Crystal record: TaMo2ReS8 (P2/m)

The starting structure is that of MoS2 (R-3m), with 1/4 of the Mo replaced by Ta and 1/4 of the Mo replaced by Re in one ordered arrangement.

How was it computed?
The geometry is from r2SCAN+D3(BJ) (VASP, 450 eV cutoff) under symmetry constraints.

Computing times, on virtual CPUs of a shared Intel Xeon server
Method | k-points | One run
r2SCAN+D3(BJ) (VASP) | 6×10×3 | not given
r2SCAN+D3(BJ) (GPAW) | 6×10×3 | 4.4 min on 8 CPUs
r2SCAN+rVV10 (VASP) | 6×10×3 | not given
One run is the wall time to compute the 12-atom cell from scratch, at fixed geometry with those k-points, plus any analysis of its bands, orbitals and charges, which differs between methods.

A machine-learned potential finds that this structure, once disturbed, distorts and gains at least 118 meV per atom. The formation energy's elemental references include the S8 molecule. The density of states is a broadened average over interpolated bands, and can be 20% or more from the value at the Fermi level itself.

What does the calculation predict?
Property | r2SCAN+D3(BJ)
Formation energy (eV/atom) | −0.771
Volume per atom (Å³) | 18.09
Density of states within 0.4 eV of E_F (states/eV per atom) | 0.56

It has no band gap in r2SCAN+D3(BJ), and the states at the Fermi level are mainly Mo d, S p and Re d. Local-orbital LDA in the program SIESTA disagrees on the volume per atom, giving 16.64 Å³.

Where are the atoms?
The crystal is monoclinic (P2/m). Its primitive cell in extended XYZ format, in Å:
12
Lattice="5.5956 0 0.0082 0 3.2347 0 -1.8476 0 11.9936" pbc="T T T"
S 0.026 0 4.468
S 1.885 0 1.554
S -0.906 1.617 10.427
S 0.955 1.617 7.53
S 1.863 0 10.448
S 3.722 0 7.534
S 2.793 1.617 4.472
S 4.654 1.617 1.575
Mo -0.924 1.617 5.997
Mo 2.798 1.617 0.004
Ta 0 0 0
Re 1.874 0 6.001